Relaxed structures: Ge4Si3C

In Ge4Si3C, every Ge atom was replaced by Sn or Pb. Each began in the structure of Ge4Si3C, and the atoms and the lattice relaxed within its symmetry.

Ge4Si3C (P3m1), relaxed in PBE (VASP):
{"group": "P3m1", "cell": {"a": 3.791, "c": 12.576}, "sites": [["C", "1a", 0, 0, 0.9639], ["Ge", "1a", 0, 0, 0.2745], ["Ge", "1a", 0, 0, 0.4716], ["Ge", "1a", 0, 0, 0.8025], ["Ge", "1c", "2/3", "1/3", 0.0106], ["Si", "1c", "2/3", "1/3", 0.2052], ["Si", "1c", "2/3", "1/3", 0.5422], ["Si", "1c", "2/3", "1/3", 0.7295]]}
